Relaxed structures: Mg3Zr

One point defect at a time was put into Mg3Zr: Mg vacancy; Zr vacancy. The perfect cell has 24 atoms. Its lattice was held, and the atoms relaxed.

Mg3Zr (P63/mmc), relaxed in r2SCAN:
{"group": "P6_3/mmc", "cell": {"a": 6.333, "c": 5.021}, "sites": [["Mg", "6h", 0.1668, 0.3336, 0.75], ["Zr", "2c", "1/3", "2/3", 0.25]]}

Mg3Zr (P63/mmc), relaxed in PBEsol:
{"group": "P6_3/mmc", "cell": {"a": 6.291, "c": 4.993}, "sites": [["Mg", "6h", 0.1676, 0.3352, 0.25], ["Zr", "2d", "1/3", "2/3", 0.75]]}

A neutral Mg vacancy in Mg3Zr (P63/mmc), 24-atom cell, relaxed in r2SCAN:
23
Lattice="-6.3329 0 -5.0214 3.1665 5.4845 -5.0214 3.1665 -5.4845 -5.0214" pbc="T T T"
Mg -1.581 -0.914 -11.315
Mg 1.577 -0.89 -11.309
Mg -0.011 1.821 -11.301
Mg -1.576 -4.571 -8.801
Zr -3.125 -1.858 -8.774
Zr 3.125 -1.858 -8.801
Mg -1.567 0.914 -8.779
Mg 1.567 0.914 -8.796
Mg 4.721 0.905 -8.81
Mg -3.178 3.656 -8.785
Zr 0 3.661 -8.787
Mg 3.166 -3.654 -6.277
Zr -0.024 -3.626 -6.314
Mg -4.739 -0.914 -6.284
Mg -1.577 -0.89 -6.266
Mg 1.581 -0.914 -6.26
Mg 0.011 1.821 -6.274
Zr 3.166 1.815 -6.277
Mg 1.573 4.57 -6.27
Zr -3.143 1.858 -6.239
Mg 0.012 -1.829 -3.769
Mg -1.59 0.914 -3.752
Mg 1.612 0.905 -3.744

A neutral Mg vacancy in Mg3Zr (P63/mmc), 24-atom cell, relaxed in PBEsol:
23
Lattice="-6.2906 0 -4.9932 3.1453 5.4478 -4.9932 3.1453 -5.4478 -4.9932" pbc="T T T"
Mg -1.567 -0.922 -11.23
Mg 1.569 -0.902 -11.229
Mg -0.008 1.822 -11.237
Mg -1.547 -4.502 -8.747
Zr -3.14 -1.833 -8.731
Zr 3.14 -1.833 -8.745
Mg -1.554 0.902 -8.736
Mg 1.554 0.902 -8.74
Mg 4.694 0.902 -8.749
Mg -3.144 3.624 -8.737
Zr 0 3.65 -8.738
Zr -0.02 -3.625 -6.245
Mg 3.145 -3.622 -6.242
Mg -4.706 -0.913 -6.245
Mg -1.569 -0.902 -6.248
Mg 1.567 -0.922 -6.246
Zr -3.125 1.823 -6.238
Mg 0.008 1.822 -6.239
Zr 3.145 1.794 -6.242
Mg 1.561 4.535 -6.238
Mg -0.001 -1.824 -3.746
Mg -1.598 0.945 -3.736
Mg 1.596 0.902 -3.734

A neutral Zr vacancy in Mg3Zr (P63/mmc), 24-atom cell, relaxed in r2SCAN:
{"group": "R32", "cell": {"a": 10.969, "c": 15.064}, "sites": [["Mg", "9d", 0, 0.8256, 0], ["Mg", "9e", 0, 0.5021, 0.5], ["Mg", "18f", 0.0022, 0.4976, 0.1665], ["Mg", "18f", 0.0032, 0.8391, 0.3322], ["Zr", "6c", 0, 0, 0.1596], ["Zr", "9d", 0, 0.3275, 0]]}

A neutral Zr vacancy in Mg3Zr (P63/mmc), 24-atom cell, relaxed in PBEsol:
{"group": "R32", "cell": {"a": 10.896, "c": 14.98}, "sites": [["Mg", "9d", 0, 0.8277, 0], ["Mg", "9e", 0, 0.501, 0.5], ["Mg", "18f", 0.0018, 0.4969, 0.1666], ["Mg", "18f", 0.0028, 0.8391, 0.3326], ["Zr", "6c", 0, 0, 0.1607], ["Zr", "9d", 0, 0.3283, 0]]}
